Relaxed structures: HfTiGeSi3

The amount of Sb in HfTiGeSi3 was varied, by putting it in place of one Ge atom in cells of 36 and 24 atoms. In each cell the atoms and the lattice relaxed.

HfTiGeSi3 (C2), relaxed in r2SCAN (VASP):
{"group": "C2", "cell": {"a": 4.963, "b": 8.508, "c": 5.044, "beta": 119.4}, "sites": [["Ge", "2b", 0, 0.5911, 0.5], ["Hf", "2a", 0, 0.4987, 0], ["Si", "2a", 0, 0.1618, 0], ["Si", "2a", 0, 0.8411, 0], ["Si", "2b", 0, 0.9067, 0.5], ["Ti", "2b", 0, 0.2506, 0.5]]}

Sb substituting for Ge in HfTiGeSi3 (C2), 16.7% Sb, relaxed in r2SCAN (VASP):
36
Lattice="0 8.5742 0 -7.4769 -4.2871 0.0067 -2.5003 -4.2871 8.8097" pbc="T T T"
Si -2.488 2.909 0.004
Si -0.013 7.198 0.005
Si -6.233 -3.597 2.207
Ti -3.727 -2.166 2.195
Sb -6.233 -0.81 2.207
Ge -1.262 -0.787 2.207
Si -3.696 0.845 2.225
Ti -6.233 2.146 2.207
Ti -1.262 2.121 2.213
Ge -3.726 3.5 2.201
Si -1.293 5.133 2.183
Hf -7.483 -4.279 4.412
Si -4.981 -2.936 4.417
Si -2.5 -1.378 4.404
Si -7.485 1.371 4.416
Si -2.486 1.361 4.424
Si -4.976 2.911 4.403
Hf -2.494 4.307 4.407
Si -7.549 -1.411 4.498
Hf -4.964 0.042 4.451
Ti -8.732 -6.432 6.607
Ge -6.206 -5.052 6.585
Si -8.716 -3.482 6.61
Si -3.744 -3.48 6.609
Ti -6.234 -2.145 6.618
Ge -8.76 -0.765 6.64
Ge -3.744 -0.804 6.609
Si -6.249 0.805 6.614
Ti -3.744 2.132 6.609
Si -7.417 -5.698 8.726
Hf -4.994 -4.267 8.811
Si -7.48 -2.916 8.809
Si -2.508 -2.936 8.801
Hf -7.483 0.008 8.813
Hf -2.525 0.042 8.767
Si -5.003 1.361 8.794

Sb substituting for Ge in HfTiGeSi3 (C2), 16.7% Sb, relaxed in PBEsol (GPAW):
36
Lattice="0 8.5043 0 -7.4459 -4.2521 0.0035 -2.4862 -4.2521 8.8052" pbc="T T T"
Si -2.478 2.869 0.003
Si -0.011 7.124 0.006
Si -6.206 -3.577 2.204
Ti -3.712 -2.141 2.193
Sb -6.206 -0.796 2.204
Ge -1.254 -0.765 2.206
Si -3.678 0.818 2.222
Ti -6.206 2.127 2.204
Ti -1.254 2.111 2.212
Ge -3.712 3.487 2.199
Si -1.288 5.071 2.182
Hf -7.45 -4.246 4.407
Si -4.96 -2.894 4.413
Si -2.488 -1.383 4.401
Hf -4.943 0.037 4.444
Si -7.453 1.373 4.411
Si -2.476 1.365 4.421
Si -4.955 2.872 4.398
Hf -2.482 4.267 4.405
Si -7.509 -1.41 4.489
Ti -8.693 -6.375 6.6
Ge -6.179 -4.997 6.58
Si -8.678 -3.469 6.604
Si -3.726 -3.468 6.605
Ti -6.205 -2.123 6.613
Ge -3.726 -0.782 6.605
Ge -8.719 -0.745 6.633
Si -6.22 0.783 6.609
Ti -3.726 2.122 6.605
Si -7.389 -5.663 8.725
Hf -4.97 -4.237 8.805
Si -7.445 -2.879 8.803
Si -2.492 -2.894 8.797
Hf -7.448 0.006 8.807
Hf -2.509 0.037 8.766
Si -4.977 1.365 8.788

Sb substituting for Ge in HfTiGeSi3 (C2), 25% Sb, relaxed in r2SCAN (VASP):
24
Lattice="4.9883 -4.2897 4.4142 -4.9883 -4.2897 -4.4142 4.9954 4.2897 -4.4222" pbc="T T T"
Si 1.253 0.694 -6.628
Hf -2.49 -4.273 -4.425
Hf 2.526 -4.245 -4.38
Si 0.007 -2.927 -4.418
Si 2.494 -1.376 -4.411
Si 2.488 1.361 -4.419
Ti 1.25 -6.433 -2.21
Ge -1.274 -5.066 -2.199
Ge 3.774 -5.066 -2.221
Si 1.25 -3.478 -2.21
Ti -1.231 -2.171 -2.213
Ti 3.73 -2.171 -2.207
Ge 1.25 -0.783 -2.21
Sb 6.242 -0.808 -2.214
Si 3.703 0.845 -2.235
Ti 6.242 2.144 -2.214
Si 2.566 -5.699 -0.079
Si 0.011 -7.219 -0.001
Hf 4.99 -4.273 0.005
Hf -0.027 -4.245 -0.04
Si 2.493 -2.927 -0.002
Si 0.005 -1.376 -0.009
Si 4.922 -1.409 0.073
Si 3.785 -3.445 2.229

Sb substituting for Ge in HfTiGeSi3 (C2), 25% Sb, relaxed in PBEsol (GPAW):
24
Lattice="4.9698 -4.2559 4.4151 -4.9698 -4.2559 -4.4151 4.9709 4.2559 -4.4163" pbc="T T T"
Si 1.243 0.68 -6.624
Hf -2.482 -4.244 -4.424
Hf 2.511 -4.217 -4.379
Si 0.004 -2.89 -4.415
Si 2.48 -1.381 -4.408
Si 2.474 1.368 -4.416
Ti 1.243 -6.378 -2.208
Ge -1.269 -5.01 -2.199
Ge 3.755 -5.01 -2.217
Si 1.243 -3.468 -2.208
Ti -1.229 -2.146 -2.213
Ti 3.714 -2.146 -2.203
Ge 1.243 -0.763 -2.208
Sb 6.213 -0.793 -2.209
Si 3.683 0.82 -2.231
Ti 6.213 2.128 -2.209
Si 2.549 -5.666 -0.072
Si 0.012 -7.144 0
Hf -0.026 -4.217 -0.037
Hf 4.968 -4.244 0.008
Si 2.482 -2.89 -0.001
Si 0.005 -1.381 -0.008
Si 4.907 -1.41 0.072
Si 3.773 -3.436 2.23
